Relaxed structures: Hf3ZrP4

In Hf3ZrP4, every Zr atom was replaced by Sc, Ti or Ta. Each began in the structure of Hf3ZrP4, and the atoms and the lattice relaxed within its symmetry.

Hf3ZrP4 (P3m1), relaxed in PBEsol (GPAW):
{"group": "P3m1", "cell": {"a": 3.641, "c": 12.364}, "sites": [["Hf", "1a", 0, 0, 0.2663], ["Hf", "1a", 0, 0, 0.9996], ["Hf", "1b", "1/3", "2/3", 0.4982], ["P", "1a", 0, 0, 0.6306], ["P", "1b", "1/3", "2/3", 0.1332], ["P", "1c", "2/3", "1/3", 0.3822], ["P", "1c", "2/3", "1/3", 0.8847], ["Zr", "1b", "1/3", "2/3", 0.7673]]}

Hf3ZrP4 (P3m1), relaxed in BEEF-vdW (VASP):
{"group": "P3m1", "cell": {"a": 3.674, "c": 12.449}, "sites": [["Hf", "1a", 0, 0, 0.2663], ["Hf", "1a", 0, 0, 0.9998], ["Hf", "1b", "1/3", "2/3", 0.4979], ["P", "1a", 0, 0, 0.6299], ["P", "1b", "1/3", "2/3", 0.1334], ["P", "1c", "2/3", "1/3", 0.382], ["P", "1c", "2/3", "1/3", 0.8854], ["Zr", "1b", "1/3", "2/3", 0.7672]]}

Hf3ScP4 (P3m1), relaxed in PBEsol (GPAW):
{"group": "P3m1", "cell": {"a": 3.638, "c": 12.415}, "sites": [["Hf", "1a", 0, 0, 0.0022], ["Hf", "1a", 0, 0, 0.2656], ["Hf", "1b", "1/3", "2/3", 0.5007], ["P", "1a", 0, 0, 0.6301], ["P", "1b", "1/3", "2/3", 0.1338], ["P", "1c", "2/3", "1/3", 0.3827], ["P", "1c", "2/3", "1/3", 0.8825], ["Sc", "1b", "1/3", "2/3", 0.7645]]}

Hf3ScP4 (P3m1), relaxed in BEEF-vdW (VASP):
{"group": "P3m1", "cell": {"a": 3.671, "c": 12.496}, "sites": [["Hf", "1a", 0, 0, 0.0026], ["Hf", "1a", 0, 0, 0.2656], ["Hf", "1b", "1/3", "2/3", 0.5006], ["P", "1a", 0, 0, 0.6294], ["P", "1b", "1/3", "2/3", 0.134], ["P", "1c", "2/3", "1/3", 0.3825], ["P", "1c", "2/3", "1/3", 0.8831], ["Sc", "1b", "1/3", "2/3", 0.7644]]}

Hf3TiP4 (P3m1), relaxed in PBEsol (GPAW):
{"group": "P3m1", "cell": {"a": 3.596, "c": 12.141}, "sites": [["Hf", "1a", 0, 0, 0.2659], ["Hf", "1a", 0, 0, 0.9928], ["Hf", "1b", "1/3", "2/3", 0.506], ["P", "1a", 0, 0, 0.6423], ["P", "1b", "1/3", "2/3", 0.1293], ["P", "1c", "2/3", "1/3", 0.3859], ["P", "1c", "2/3", "1/3", 0.8718], ["Ti", "1b", "1/3", "2/3", 0.7681]]}

Hf3TiP4 (P3m1), relaxed in BEEF-vdW (VASP):
{"group": "P3m1", "cell": {"a": 3.628, "c": 12.221}, "sites": [["Hf", "1a", 0, 0, 0.2658], ["Hf", "1a", 0, 0, 0.9929], ["Hf", "1b", "1/3", "2/3", 0.506], ["P", "1a", 0, 0, 0.6416], ["P", "1b", "1/3", "2/3", 0.1295], ["P", "1c", "2/3", "1/3", 0.3858], ["P", "1c", "2/3", "1/3", 0.8723], ["Ti", "1b", "1/3", "2/3", 0.7682]]}

Hf3TaP4 (P3m1), unstable to distortion according to a learned potential, relaxed in PBEsol (GPAW):
{"group": "P3m1", "cell": {"a": 3.622, "c": 12.084}, "sites": [["Hf", "1a", 0, 0, 0.2661], ["Hf", "1a", 0, 0, 0.9924], ["Hf", "1b", "1/3", "2/3", 0.5032], ["P", "1a", 0, 0, 0.6396], ["P", "1b", "1/3", "2/3", 0.1296], ["P", "1c", "2/3", "1/3", 0.3845], ["P", "1c", "2/3", "1/3", 0.8763], ["Ta", "1b", "1/3", "2/3", 0.7701]]}

Hf3TaP4 (P3m1), unstable to distortion according to a learned potential, relaxed in BEEF-vdW (VASP):
{"group": "P3m1", "cell": {"a": 3.651, "c": 12.163}, "sites": [["Hf", "1a", 0, 0, 0.266], ["Hf", "1a", 0, 0, 0.9922], ["Hf", "1b", "1/3", "2/3", 0.5032], ["P", "1a", 0, 0, 0.6394], ["P", "1b", "1/3", "2/3", 0.1296], ["P", "1c", "2/3", "1/3", 0.3844], ["P", "1c", "2/3", "1/3", 0.8767], ["Ta", "1b", "1/3", "2/3", 0.7705]]}

Hf3TaP4 (P3m1), held on the lattice of Hf3ZrP4, relaxed in r2SCAN (VASP):
{"group": "P3m1", "cell": {"a": 3.672, "c": 12.394}, "sites": [["Hf", "1a", 0, 0, 0.2656], ["Hf", "1a", 0, 0, 0.9917], ["Hf", "1b", "1/3", "2/3", 0.5039], ["P", "1a", 0, 0, 0.6394], ["P", "1b", "1/3", "2/3", 0.1295], ["P", "1c", "2/3", "1/3", 0.3845], ["P", "1c", "2/3", "1/3", 0.8762], ["Ta", "1b", "1/3", "2/3", 0.7711]]}

Hf3TaP4 (P3m1), held on the lattice of Hf3ZrP4, relaxed in PBEsol (GPAW):
{"group": "P3m1", "cell": {"a": 3.641, "c": 12.364}, "sites": [["Hf", "1a", 0, 0, 0.2656], ["Hf", "1a", 0, 0, 0.9923], ["Hf", "1b", "1/3", "2/3", 0.5038], ["P", "1a", 0, 0, 0.64], ["P", "1b", "1/3", "2/3", 0.1294], ["P", "1c", "2/3", "1/3", 0.3846], ["P", "1c", "2/3", "1/3", 0.876], ["Ta", "1b", "1/3", "2/3", 0.7703]]}

Hf3TaP4 (P3m1), held on the lattice of Hf3ZrP4, relaxed in BEEF-vdW (VASP):
{"group": "P3m1", "cell": {"a": 3.674, "c": 12.449}, "sites": [["Hf", "1a", 0, 0, 0.2656], ["Hf", "1a", 0, 0, 0.9919], ["Hf", "1b", "1/3", "2/3", 0.5038], ["P", "1a", 0, 0, 0.6397], ["P", "1b", "1/3", "2/3", 0.1294], ["P", "1c", "2/3", "1/3", 0.3845], ["P", "1c", "2/3", "1/3", 0.8763], ["Ta", "1b", "1/3", "2/3", 0.7708]]}
